Relaxed structures: InGaPAs

A uniaxial stress strained InGaPAs along [001]. Positive strain is tensile. Indices refer to the conventional cell of the ordered crystal (Cm). On the hexagonal axes of the simpler crystal in which P and As aren't told apart, [001] is of the type <10-10>. The atoms and the rest of the lattice relaxed, so that the only stress is the imposed one.

InGaPAs (Cm), relaxed in LDA (CP2K):
{"group": "Cm", "cell": {"a": 13.474, "b": 4.05, "c": 7.011, "beta": 100.02}, "sites": [["As", "2a", 0.1786, 0.5, 0.5562], ["As", "2a", 0.4452, 0, 0.8169], ["Ga", "2a", 0.0035, 0, 0.008], ["Ga", "2a", 0.4965, 0, 0.4914], ["In", "2a", 0.2487, 0, 0.7572], ["In", "2a", 0.2533, 0.5, 0.244], ["P", "2a", 0.1801, 0, 0.0641], ["P", "2a", 0.4441, 0.5, 0.3122]]}

InGaPAs (Cm), +1% uniaxial strain along [001], relaxed in r2SCAN (VASP):
{"group": "Cm", "cell": {"a": 13.576, "b": 4.076, "c": 7.15, "beta": 99.9}, "sites": [["As", "2a", 0.0547, 0.5, 0.1836], ["As", "2a", 0.321, 0, 0.4438], ["Ga", "2a", 0.0031, 0.5, 0.5084], ["Ga", "2a", 0.4966, 0.5, 0.9921], ["In", "2a", 0.2473, 0, 0.7551], ["In", "2a", 0.2517, 0.5, 0.2421], ["P", "2a", 0.0558, 0, 0.6883], ["P", "2a", 0.3198, 0.5, 0.9366]]}

InGaPAs (Cm), +1% uniaxial strain along [001], relaxed in PBEsol (VASP):
{"group": "Cm", "cell": {"a": 13.53, "b": 4.066, "c": 7.128, "beta": 99.92}, "sites": [["As", "2a", 0.0546, 0.5, 0.1834], ["As", "2a", 0.3211, 0, 0.4443], ["Ga", "2a", 0.0036, 0.5, 0.5086], ["Ga", "2a", 0.4966, 0.5, 0.9916], ["In", "2a", 0.247, 0, 0.7556], ["In", "2a", 0.2517, 0.5, 0.242], ["P", "2a", 0.0557, 0, 0.6882], ["P", "2a", 0.3196, 0.5, 0.9364]]}

InGaPAs (Cm), +1% uniaxial strain along [001], relaxed in LDA (CP2K):
{"group": "Cm", "cell": {"a": 13.444, "b": 4.038, "c": 7.08, "beta": 99.91}, "sites": [["As", "2a", 0.0546, 0.5, 0.1835], ["As", "2a", 0.3211, 0, 0.4441], ["Ga", "2a", 0.0036, 0.5, 0.5085], ["Ga", "2a", 0.4968, 0.5, 0.9917], ["In", "2a", 0.247, 0, 0.7554], ["In", "2a", 0.2515, 0.5, 0.2421], ["P", "2a", 0.0557, 0, 0.6881], ["P", "2a", 0.3197, 0.5, 0.9365]]}

InGaPAs (Cm), +2% uniaxial strain along [001], relaxed in r2SCAN (VASP):
{"group": "Cm", "cell": {"a": 13.547, "b": 4.064, "c": 7.221, "beta": 99.81}, "sites": [["As", "2a", 0.0546, 0.5, 0.184], ["As", "2a", 0.3207, 0, 0.444], ["Ga", "2a", 0.0031, 0.5, 0.5085], ["Ga", "2a", 0.4968, 0.5, 0.9921], ["In", "2a", 0.2476, 0, 0.7544], ["In", "2a", 0.252, 0.5, 0.2414], ["P", "2a", 0.0557, 0, 0.6886], ["P", "2a", 0.3196, 0.5, 0.937]]}

InGaPAs (Cm), +2% uniaxial strain along [001], relaxed in PBEsol (VASP):
{"group": "Cm", "cell": {"a": 13.499, "b": 4.054, "c": 7.199, "beta": 99.81}, "sites": [["As", "2a", 0.0544, 0.5, 0.1838], ["As", "2a", 0.3207, 0, 0.4445], ["Ga", "2a", 0.0036, 0.5, 0.5086], ["Ga", "2a", 0.4969, 0.5, 0.9914], ["In", "2a", 0.2473, 0, 0.755], ["In", "2a", 0.252, 0.5, 0.2413], ["P", "2a", 0.0556, 0, 0.6885], ["P", "2a", 0.3195, 0.5, 0.9369]]}

InGaPAs (Cm), +2% uniaxial strain along [001], relaxed in LDA (CP2K):
{"group": "Cm", "cell": {"a": 13.415, "b": 4.026, "c": 7.15, "beta": 99.81}, "sites": [["As", "2a", 0.0544, 0.5, 0.184], ["As", "2a", 0.3207, 0, 0.4443], ["Ga", "2a", 0.0036, 0.5, 0.5085], ["Ga", "2a", 0.497, 0.5, 0.9917], ["In", "2a", 0.2473, 0, 0.7547], ["In", "2a", 0.2518, 0.5, 0.2413], ["P", "2a", 0.0556, 0, 0.6885], ["P", "2a", 0.3195, 0.5, 0.937]]}

InGaPAs (Cm), +3% uniaxial strain along [001], relaxed in r2SCAN (VASP):
{"group": "Cm", "cell": {"a": 13.518, "b": 4.054, "c": 7.292, "beta": 99.73}, "sites": [["As", "2a", 0.0544, 0.5, 0.1843], ["As", "2a", 0.3204, 0, 0.4442], ["Ga", "2a", 0.0031, 0.5, 0.5086], ["Ga", "2a", 0.4969, 0.5, 0.992], ["In", "2a", 0.2479, 0, 0.7538], ["In", "2a", 0.2522, 0.5, 0.2407], ["P", "2a", 0.0556, 0, 0.6889], ["P", "2a", 0.3194, 0.5, 0.9374]]}

InGaPAs (Cm), +3% uniaxial strain along [001], relaxed in PBEsol (VASP):
{"group": "Cm", "cell": {"a": 13.471, "b": 4.042, "c": 7.27, "beta": 99.72}, "sites": [["As", "2a", 0.0543, 0.5, 0.1841], ["As", "2a", 0.3203, 0, 0.4447], ["Ga", "2a", 0.0036, 0.5, 0.5086], ["Ga", "2a", 0.4972, 0.5, 0.9913], ["In", "2a", 0.2475, 0, 0.7545], ["In", "2a", 0.2522, 0.5, 0.2407], ["P", "2a", 0.0555, 0, 0.6887], ["P", "2a", 0.3193, 0.5, 0.9374]]}

InGaPAs (Cm), +3% uniaxial strain along [001], relaxed in LDA (CP2K):
{"group": "Cm", "cell": {"a": 13.39, "b": 4.013, "c": 7.22, "beta": 99.73}, "sites": [["As", "2a", 0.0543, 0.5, 0.1844], ["As", "2a", 0.3204, 0, 0.4445], ["Ga", "2a", 0.0037, 0.5, 0.5086], ["Ga", "2a", 0.4972, 0.5, 0.9916], ["In", "2a", 0.2475, 0, 0.754], ["In", "2a", 0.252, 0.5, 0.2405], ["P", "2a", 0.0555, 0, 0.689], ["P", "2a", 0.3194, 0.5, 0.9374]]}

InGaPAs (Cm), +3% uniaxial strain along [001], other dimensions held, relaxed in r2SCAN (VASP):
{"group": "Cm", "cell": {"a": 13.62, "b": 4.09, "c": 7.292, "beta": 100.31}, "sites": [["As", "2a", 0.0546, 0.5, 0.1844], ["As", "2a", 0.3203, 0, 0.4439], ["Ga", "2a", 0.0029, 0.5, 0.5088], ["Ga", "2a", 0.4968, 0.5, 0.9922], ["In", "2a", 0.2479, 0, 0.7537], ["In", "2a", 0.2523, 0.5, 0.2406], ["P", "2a", 0.0557, 0, 0.6892], ["P", "2a", 0.3194, 0.5, 0.9371]]}

InGaPAs (Cm), +3% uniaxial strain along [001], other dimensions held, relaxed in PBEsol (VASP):
{"group": "Cm", "cell": {"a": 13.573, "b": 4.078, "c": 7.269, "beta": 100.33}, "sites": [["As", "2a", 0.0545, 0.5, 0.1843], ["As", "2a", 0.3203, 0, 0.4444], ["Ga", "2a", 0.0035, 0.5, 0.5088], ["Ga", "2a", 0.4969, 0.5, 0.9915], ["In", "2a", 0.2476, 0, 0.7542], ["In", "2a", 0.2522, 0.5, 0.2404], ["P", "2a", 0.0556, 0, 0.6891], ["P", "2a", 0.3193, 0.5, 0.9371]]}

InGaPAs (Cm), +3% uniaxial strain along [001], other dimensions held, relaxed in LDA (CP2K):
{"group": "Cm", "cell": {"a": 13.485, "b": 4.05, "c": 7.22, "beta": 100.32}, "sites": [["As", "2a", 0.0545, 0.5, 0.1845], ["As", "2a", 0.3204, 0, 0.4443], ["Ga", "2a", 0.0035, 0.5, 0.5087], ["Ga", "2a", 0.4971, 0.5, 0.9918], ["In", "2a", 0.2476, 0, 0.7539], ["In", "2a", 0.2521, 0.5, 0.2404], ["P", "2a", 0.0556, 0, 0.6892], ["P", "2a", 0.3193, 0.5, 0.9372]]}
